Relaxed structures: YSc4N5

Biaxial strain was applied to YSc4N5 in the (001) plane. Positive strain is tensile. Indices refer to the conventional cell of the ordered crystal (C2/m). On the cubic axes of the simpler crystal in which Sc and Y aren't told apart, (001) is of the type {311}. The atoms and the rest of the lattice relaxed, so that the only stress is the imposed one.

YSc4N5 (C2/m), -2% biaxial strain in the (001) plane, relaxed in r2SCAN (VASP):
{"group": "C2/m", "cell": {"a": 10.557, "b": 3.18, "c": 7.992, "beta": 118.69}, "sites": [["N", "2d", 0, 0.5, 0.5], ["N", "4i", 0.104, 0, 0.8913], ["N", "4i", 0.2041, 0.5, 0.3085], ["Sc", "4i", 0.1017, 0, 0.4049], ["Sc", "4i", 0.1963, 0.5, 0.7936], ["Y", "2b", 0, 0.5, 0]]}

YSc4N5 (C2/m), -2% biaxial strain in the (001) plane, relaxed in PBEsol (Quantum ESPRESSO):
{"group": "C2/m", "cell": {"a": 10.455, "b": 3.152, "c": 7.921, "beta": 118.75}, "sites": [["N", "2d", 0, 0.5, 0.5], ["N", "4i", 0.1042, 0, 0.8909], ["N", "4i", 0.2042, 0.5, 0.3089], ["Sc", "4i", 0.1014, 0, 0.4045], ["Sc", "4i", 0.1966, 0.5, 0.7932], ["Y", "2b", 0, 0.5, 0]]}

YSc4N5 (C2/m), -2% biaxial strain in the (001) plane, relaxed in LDA (SIESTA):
{"group": "C2/m", "cell": {"a": 10.385, "b": 3.132, "c": 7.871, "beta": 118.81}, "sites": [["N", "2d", 0, 0.5, 0.5], ["N", "4i", 0.1044, 0, 0.891], ["N", "4i", 0.2042, 0.5, 0.309], ["Sc", "4i", 0.1012, 0, 0.4044], ["Sc", "4i", 0.1969, 0.5, 0.7933], ["Y", "2b", 0, 0.5, 0]]}

YSc4N5 (C2/m), -1% biaxial strain in the (001) plane, relaxed in r2SCAN (VASP):
{"group": "C2/m", "cell": {"a": 10.665, "b": 3.213, "c": 7.977, "beta": 119.08}, "sites": [["N", "2d", 0, 0.5, 0.5], ["N", "4i", 0.1041, 0, 0.8921], ["N", "4i", 0.2043, 0.5, 0.3086], ["Sc", "4i", 0.1019, 0, 0.4053], ["Sc", "4i", 0.1964, 0.5, 0.7944], ["Y", "2b", 0, 0.5, 0]]}

YSc4N5 (C2/m), -1% biaxial strain in the (001) plane, relaxed in PBEsol (Quantum ESPRESSO):
{"group": "C2/m", "cell": {"a": 10.561, "b": 3.184, "c": 7.904, "beta": 119.1}, "sites": [["N", "2d", 0, 0.5, 0.5], ["N", "4i", 0.1044, 0, 0.8918], ["N", "4i", 0.2045, 0.5, 0.309], ["Sc", "4i", 0.1015, 0, 0.4048], ["Sc", "4i", 0.1967, 0.5, 0.7941], ["Y", "2b", 0, 0.5, 0]]}

YSc4N5 (C2/m), -1% biaxial strain in the (001) plane, relaxed in LDA (SIESTA):
{"group": "C2/m", "cell": {"a": 10.491, "b": 3.164, "c": 7.852, "beta": 119.13}, "sites": [["N", "2d", 0, 0.5, 0.5], ["N", "4i", 0.1046, 0, 0.8918], ["N", "4i", 0.2045, 0.5, 0.3091], ["Sc", "4i", 0.1013, 0, 0.4047], ["Sc", "4i", 0.1969, 0.5, 0.7941], ["Y", "2b", 0, 0.5, 0]]}

YSc4N5 (C2/m), +1% biaxial strain in the (001) plane, relaxed in r2SCAN (VASP):
{"group": "C2/m", "cell": {"a": 10.88, "b": 3.278, "c": 7.962, "beta": 119.91}, "sites": [["N", "2d", 0, 0.5, 0.5], ["N", "4i", 0.1043, 0, 0.8936], ["N", "4i", 0.2049, 0.5, 0.3089], ["Sc", "4i", 0.1022, 0, 0.4059], ["Sc", "4i", 0.1964, 0.5, 0.7957], ["Y", "2b", 0, 0.5, 0]]}

YSc4N5 (C2/m), +1% biaxial strain in the (001) plane, relaxed in PBEsol (Quantum ESPRESSO):
{"group": "C2/m", "cell": {"a": 10.775, "b": 3.248, "c": 7.884, "beta": 119.87}, "sites": [["N", "2d", 0, 0.5, 0.5], ["N", "4i", 0.1045, 0, 0.8933], ["N", "4i", 0.2051, 0.5, 0.3092], ["Sc", "4i", 0.1018, 0, 0.4055], ["Sc", "4i", 0.1967, 0.5, 0.7955], ["Y", "2b", 0, 0.5, 0]]}

YSc4N5 (C2/m), +1% biaxial strain in the (001) plane, relaxed in LDA (SIESTA):
{"group": "C2/m", "cell": {"a": 10.703, "b": 3.228, "c": 7.829, "beta": 119.85}, "sites": [["N", "2d", 0, 0.5, 0.5], ["N", "4i", 0.1047, 0, 0.8933], ["N", "4i", 0.2051, 0.5, 0.3093], ["Sc", "4i", 0.1016, 0, 0.4053], ["Sc", "4i", 0.197, 0.5, 0.7955], ["Y", "2b", 0, 0.5, 0]]}

YSc4N5 (C2/m), +2% biaxial strain in the (001) plane, relaxed in r2SCAN (VASP):
{"group": "C2/m", "cell": {"a": 10.988, "b": 3.31, "c": 7.961, "beta": 120.36}, "sites": [["N", "2d", 0, 0.5, 0.5], ["N", "4i", 0.1043, 0, 0.8942], ["N", "4i", 0.2053, 0.5, 0.309], ["Sc", "4i", 0.1023, 0, 0.4062], ["Sc", "4i", 0.1963, 0.5, 0.7963], ["Y", "2b", 0, 0.5, 0]]}

YSc4N5 (C2/m), +2% biaxial strain in the (001) plane, relaxed in PBEsol (Quantum ESPRESSO):
{"group": "C2/m", "cell": {"a": 10.881, "b": 3.28, "c": 7.88, "beta": 120.29}, "sites": [["N", "2d", 0, 0.5, 0.5], ["N", "4i", 0.1045, 0, 0.894], ["N", "4i", 0.2054, 0.5, 0.3093], ["Sc", "4i", 0.1019, 0, 0.4058], ["Sc", "4i", 0.1966, 0.5, 0.7961], ["Y", "2b", 0, 0.5, 0]]}

YSc4N5 (C2/m), +2% biaxial strain in the (001) plane, relaxed in LDA (SIESTA):
{"group": "C2/m", "cell": {"a": 10.809, "b": 3.26, "c": 7.823, "beta": 120.24}, "sites": [["N", "2d", 0, 0.5, 0.5], ["N", "4i", 0.1048, 0, 0.8939], ["N", "4i", 0.2054, 0.5, 0.3094], ["Sc", "4i", 0.1017, 0, 0.4056], ["Sc", "4i", 0.1969, 0.5, 0.7961], ["Y", "2b", 0, 0.5, 0]]}

YSc4N5 (C2/m), +2% biaxial strain in the (001) plane, other dimensions held, relaxed in r2SCAN (VASP):
{"group": "C2/m", "cell": {"a": 10.988, "b": 3.31, "c": 8.007, "beta": 119.99}, "sites": [["N", "2d", 0, 0.5, 0.5], ["N", "4i", 0.1042, 0, 0.8938], ["N", "4i", 0.2052, 0.5, 0.309], ["Sc", "4i", 0.1026, 0, 0.4066], ["Sc", "4i", 0.1959, 0.5, 0.7959], ["Y", "2b", 0, 0.5, 0]]}

YSc4N5 (C2/m), +2% biaxial strain in the (001) plane, other dimensions held, relaxed in PBEsol (Quantum ESPRESSO):
{"group": "C2/m", "cell": {"a": 10.881, "b": 3.28, "c": 7.93, "beta": 119.97}, "sites": [["N", "2d", 0, 0.5, 0.5], ["N", "4i", 0.1043, 0, 0.8935], ["N", "4i", 0.2054, 0.5, 0.3093], ["Sc", "4i", 0.1022, 0, 0.4061], ["Sc", "4i", 0.1962, 0.5, 0.7956], ["Y", "2b", 0, 0.5, 0]]}

YSc4N5 (C2/m), +2% biaxial strain in the (001) plane, other dimensions held, relaxed in LDA (SIESTA):
{"group": "C2/m", "cell": {"a": 10.809, "b": 3.26, "c": 7.876, "beta": 119.94}, "sites": [["N", "2d", 0, 0.5, 0.5], ["N", "4i", 0.1046, 0, 0.8934], ["N", "4i", 0.2053, 0.5, 0.3094], ["Sc", "4i", 0.102, 0, 0.4058], ["Sc", "4i", 0.1965, 0.5, 0.7956], ["Y", "2b", 0, 0.5, 0]]}
